Relaxed structures: InGa5As6

Films of InGa5As6 with (010) faces were cut to different thicknesses. Each has the bulk's composition, and bare surfaces. Indices refer to the conventional cell of the ordered crystal (Cm). On the cubic axes of the simpler crystal in which In and Ga aren't told apart, (010) is of the type {110}. The in-plane lattice was held at the bulk's, and all atoms relaxed.

InGa5As6 (Cm), relaxed in PBEsol (GPAW):
{"group": "Cm", "cell": {"a": 7.046, "b": 12.206, "c": 7.046, "beta": 109.46}, "sites": [["As", "2a", 0.3717, 0.5, 0.6083], ["As", "2a", 0.3901, 0, 0.1302], ["As", "4b", 0.369, 0.3251, 0.129], ["As", "4b", 0.3751, 0.1656, 0.6267], ["Ga", "2a", 0.0009, 0.5, 0.5003], ["Ga", "4b", 0.0002, 0.1693, 0.5], ["Ga", "4b", 0.4996, 0.166, 0], ["In", "2a", 0.4994, 0.5, 0.9998]]}

The (010) surface of InGa5As6 (Cm), 6.1 Å film, relaxed in PBEsol (GPAW):
12
Lattice="7.0463 0.0001 0 -2.3476 6.6439 0 0 0 17.2747" pbc="T T F"
As 0.044 2.46 6.237
As 2.32 5.835 6.407
Ga 6.867 0.139 6.979
Ga 2.159 3.445 6.979
As 3.607 2.335 8.637
In -0.939 3.156 8.637
As -0.998 5.787 8.637
Ga 1.394 6.49 8.637
Ga 6.867 0.139 10.295
Ga 2.159 3.445 10.295
As 2.32 5.835 10.868
As 0.044 2.46 11.037

The (010) surface of InGa5As6 (Cm), 12.2 Å film, relaxed in PBEsol (GPAW):
24
Lattice="7.0463 0.0001 0 -2.3476 6.6439 0 0 0 23.3551" pbc="T T F"
As 0.008 2.489 6.171
As 2.284 5.86 6.412
Ga 6.793 0.216 7.04
Ga 2.061 3.492 7.052
In -1.078 3.251 8.468
Ga 1.271 6.579 8.559
As 3.512 2.399 8.679
As -1.084 5.85 8.656
As 2.429 5.764 10.619
As 0.104 2.41 10.683
Ga 2.423 3.275 10.737
Ga -2.273 6.584 10.708
Ga -1.099 3.262 12.647
Ga 1.249 6.597 12.618
As 3.603 2.442 12.736
As -1.069 5.732 12.672
As 0.09 2.528 14.7
As 2.339 5.721 14.676
Ga 2.445 3.257 14.796
In -2.252 6.573 14.887
Ga 3.235 0.17 16.303
Ga 5.619 3.538 16.316
As 3.458 2.538 16.943
As -1.166 5.811 17.184

The (010) surface of InGa5As6 (Cm), 18.2 Å film, relaxed in PBEsol (GPAW):
36
Lattice="7.0463 0.0001 0 -2.3476 6.6439 0 0 0 29.4356" pbc="T T F"
As -0.02 2.515 6.164
As 2.252 5.88 6.411
Ga 6.765 0.237 7.012
Ga 2.037 3.51 7.045
In -1.098 3.265 8.472
As -1.107 5.867 8.615
Ga 1.248 6.595 8.567
As 3.49 2.416 8.672
As 2.401 5.783 10.633
As 0.081 2.427 10.69
Ga 2.399 3.293 10.724
Ga -2.302 6.603 10.653
As -1.08 5.736 12.588
As 3.591 2.451 12.715
Ga -1.117 3.279 12.667
Ga 1.225 6.609 12.65
As 0.049 2.559 14.718
Ga 2.395 3.295 14.718
As 2.287 5.755 14.718
In -2.304 6.606 14.718
As 3.591 2.451 16.721
Ga -1.117 3.279 16.769
As -1.08 5.736 16.848
Ga 1.225 6.609 16.785
As 0.081 2.427 18.745
Ga 2.399 3.293 18.711
As 2.401 5.783 18.802
Ga -2.302 6.603 18.783
As 3.49 2.416 20.764
As -1.107 5.867 20.82
Ga 1.248 6.595 20.869
In -1.098 3.265 20.964
Ga 6.765 0.237 22.424
Ga 2.037 3.51 22.391
As 2.252 5.88 23.024
As -0.02 2.515 23.271
